Relaxed structures: SrRuO3

Biaxial strain was applied to SrRuO3 in the (110) plane. Positive strain is tensile. Indices refer to the conventional cell of the ordered crystal (I4/mcm). The atoms and the rest of the lattice relaxed, so that the only stress is the imposed one.

SrRuO3 (I4/mcm), +0.5% biaxial strain in the (110) plane, spin-polarized, relaxed in r2SCAN (VASP):
{"group": "Fmmm", "cell": {"a": 7.79, "b": 7.852, "c": 8.027}, "sites": [["O", "8f", 0.25, 0.25, 0.25], ["O", "8g", 0.2058, 0, 0.5], ["O", "8h", 0, 0.2053, 0], ["Ru", "8e", 0.25, 0.25, 0], ["Sr", "8i", 0, 0, 0.2497]]}

SrRuO3 (I4/mcm), +0.5% biaxial strain in the (110) plane, spin-polarized, relaxed in PBEsol (VASP):
{"group": "Fmmm", "cell": {"a": 7.734, "b": 7.801, "c": 7.952}, "sites": [["O", "8f", 0.25, 0.25, 0.25], ["O", "8g", 0.2038, 0, 0.5], ["O", "8h", 0, 0.2034, 0], ["Ru", "8e", 0.25, 0.25, 0], ["Sr", "8i", 0, 0, 0.2498]]}

SrRuO3 (I4/mcm), +1% biaxial strain in the (110) plane, spin-polarized, relaxed in r2SCAN (VASP):
{"group": "Fmmm", "cell": {"a": 7.766, "b": 7.891, "c": 8.067}, "sites": [["O", "8f", 0.25, 0.25, 0.25], ["O", "8g", 0.2057, 0, 0], ["O", "8h", 0, 0.2047, 0.5], ["Ru", "8e", 0.25, 0.25, 0], ["Sr", "8i", 0, 0, 0.2505]]}

SrRuO3 (I4/mcm), +1% biaxial strain in the (110) plane, spin-polarized, relaxed in PBEsol (VASP):
{"group": "Fmmm", "cell": {"a": 7.708, "b": 7.839, "c": 7.991}, "sites": [["O", "8f", 0.25, 0.25, 0.25], ["O", "8g", 0.2036, 0, 0], ["O", "8h", 0, 0.2029, 0.5], ["Ru", "8e", 0.25, 0.25, 0], ["Sr", "8i", 0, 0, 0.2504]]}

SrRuO3 (I4/mcm), +1.5% biaxial strain in the (110) plane, spin-polarized, relaxed in r2SCAN (VASP):
{"group": "Fmmm", "cell": {"a": 7.744, "b": 7.93, "c": 8.107}, "sites": [["O", "8f", 0.25, 0.25, 0.25], ["O", "8g", 0.2057, 0, 0.5], ["O", "8h", 0, 0.2041, 0], ["Ru", "8e", 0.25, 0.25, 0], ["Sr", "8i", 0, 0, 0.2492]]}

SrRuO3 (I4/mcm), +1.5% biaxial strain in the (110) plane, spin-polarized, relaxed in PBEsol (VASP):
{"group": "Fmmm", "cell": {"a": 7.683, "b": 7.878, "c": 8.031}, "sites": [["O", "8f", 0.25, 0.25, 0.25], ["O", "8g", 0.2035, 0, 0], ["O", "8h", 0, 0.2023, 0.5], ["Ru", "8e", 0.25, 0.25, 0], ["Sr", "8i", 0, 0, 0.2506]]}

SrRuO3 (I4/mcm), +1.5% biaxial strain in the (110) plane, other dimensions held, spin-polarized, relaxed in r2SCAN (VASP):
{"group": "Fmmm", "cell": {"a": 7.813, "b": 7.93, "c": 8.107}, "sites": [["O", "8f", 0.25, 0.25, 0.25], ["O", "8g", 0.2066, 0, 0.5], ["O", "8h", 0, 0.2056, 0], ["Ru", "8e", 0.25, 0.25, 0], ["Sr", "8i", 0, 0, 0.2495]]}

SrRuO3 (I4/mcm), +1.5% biaxial strain in the (110) plane, other dimensions held, spin-polarized, relaxed in PBEsol (VASP):
{"group": "Fmmm", "cell": {"a": 7.762, "b": 7.878, "c": 8.031}, "sites": [["O", "8f", 0.25, 0.25, 0.25], ["O", "8g", 0.2045, 0, 0], ["O", "8h", 0, 0.2039, 0.5], ["Ru", "8e", 0.25, 0.25, 0], ["Sr", "8i", 0, 0, 0.2504]]}
